TiWRuAl (F-43m)

TiWRuAl was derived from TaWRuAl (F-43m; itself made from TaRu2Al by substitution) by replacing Ta by Ti.

How was it computed?
The DFT code relaxed the cell in PBEsol, with the DFT code's soft PAW datasets, plane waves to 420 eV, Gaussian smearing of 0.1 eV. A copy was also relaxed with the machine-learned potential PET-MAD-S 1.6.

Computing times, on virtual CPUs of a shared Intel Xeon (Granite Rapids) server
Method | k-points | One run
PBEsol | 10×10×10 | 19 s on 1 CPU
r2SCAN | 10×10×10 | 17 s on 1 CPU
PET-MAD-S 1.6 | n/a | under 1 s on 1 CPU
One run is the wall time to compute the 4-atom cell from scratch, at fixed geometry with those k-points, plus any analysis of its bands, orbitals and charges, which differs between methods.

The plasma energy is the unscreened one, from the bands' slopes on the Fermi surface, which was sampled on a fine grid of its own, and not on the k-mesh. It is not the plasmon's energy, which is shifted by transitions between bands. Among metals that have been measured, Drude fits to optical data mostly come within 10% of such values for simple and noble metals. They are up to about 40% lower for transition metals and their compounds, and lower still for strongly correlated ones. Spin-orbit coupling can matter with W: in tests on metals with 5d elements, it lowered the plasma energy by 5% typically and 17% at most. The product ρλ of resistivity and mean free path follows from the Fermi surface alone, which was sampled on a fine grid of its own, and not on the k-mesh. It assumes one mean free path λ for all electrons, and gives neither ρ nor λ by itself. The smaller it is, the less resistivity a thin film's or wire's surfaces add. As a guide to real films it is rough: among metals that have been measured, fits to resistivity against thickness match it for some, and are larger for most, at times tenfold. Spin-orbit coupling can matter with W: in tests on W and Pt, it raised ρλ by 10 to 25%.

What does the calculation predict?
Property | PBEsol | PET-MAD-S 1.6
Formation energy (eV/atom) | −0.160 | −0.159
Volume per atom (Å³) | 14.49 | 14.85
Drude plasma energy (mean over directions), in eV | 5.34 | n/a
Resistivity times mean free path, ρλ (mean over directions), in 10⁻¹⁶ Ω m² | 7.01 | n/a

It has no band gap in PBEsol, and the states at the Fermi level are mainly W d and Ru d.

What is known of its stability?
At 0 K, PBEsol finds an imaginary vibration in a supercell of 108 atoms, which may only come from too few k-points, though r2SCAN in a DFT program finds no imaginary vibration at the zone centre.

Where are the atoms?
The crystal is cubic (F-43m). Its primitive cell in POSCAR format:
TiWRuAl
1.0
0 3.0716 3.0716
3.0716 0 3.0716
3.0716 3.0716 0
Al Ru Ti W
1 1 1 1
Direct
0.5 0.5 0.5
0.25 0.25 0.25
0 0 0
0.75 0.75 0.75